ZrTaV2Co2 (Amm2)

The starting structure is that of TaVCo (Amm2), with the Ta on one of its sites replaced by Zr.

VASP relaxed the atoms and the lattice in PBE, with PBE PAW potentials (V_pv, Co, Zr_sv, Ta_pv), a 520 eV cutoff, Gaussian smearing of 0.1 eV and 3×6×6 k-points along the computed cell's own vectors. The spins are collinear and spin–orbit coupling is left out, so no moment has an orbital part. An atom's moment is the part within a sphere round it, so the atoms' moments needn't add up to the cell's.

Computing times, on virtual CPUs of a shared server
Method | k-points | Work | Runs | Total CPU time
PBE (VASP) | 3×6×6 | 1 cell of 12 atoms, relaxed | 6 | 7 h
A total includes any relaxation, mostly from another method's geometry, and further runs for band edges, spin states, other properties or references, whose cells and meshes can differ.

The PBE formation energy is against the pure elements, each relaxed by the same method, and has no fitted corrections. In a test on known compounds, such values lay typically 0.05 eV per atom from measured enthalpies, and over 0.18 in one case of ten. It doesn't show whether the crystal is stable against other compounds.

The crystal is orthorhombic, Amm2 (No. 38), with a = 8.200 Å, b = 5.029 Å, c = 8.422 Å. These and the sites are of the conventional cell, and the computed one has 12 atoms.

Element | Site | Position | Spin moment in PBE (μB)
V | 2a | 0, 0, 0.8405 | 0.00
V | 4e | 1/2, 0.2482, 0.4130 | 0.00
V | 2b | 1/2, 0, 0.1672 | 0.00
Co | 4c | 0.2453, 0, 0.9964 | 0.00
Co | 4d | 0, 0.2569, 0.0932 | 0.00
Zr | 4c | 0.1853, 0, 0.3295 | 0.00
Ta | 4c | 0.3129, 0, 0.6639 | 0.00

Property | Method and value
Net spin moment of the 12-atom cell | PBE gives 0.00 μB
Formation energy | PBE gives −0.222 eV/atom
Volume | PBE gives 14.47 Å³ per atom

In PBE the state given has no atom with a moment of 0.1 μB or more, and no gap or one of under 0.1 eV. Its spins started with sizes of 2.5 μB on V and 2.5 μB on Co. The crystal was first relaxed from a start with parallel spins, and two other patterns of signs were then tried at that geometry. Both ended with much the same moments as the first. An order that wasn't tried may lie lower. The relaxation kept the symmetry of the atoms and their starting spins. Any distortions of under 0.02 Å were then averaged out.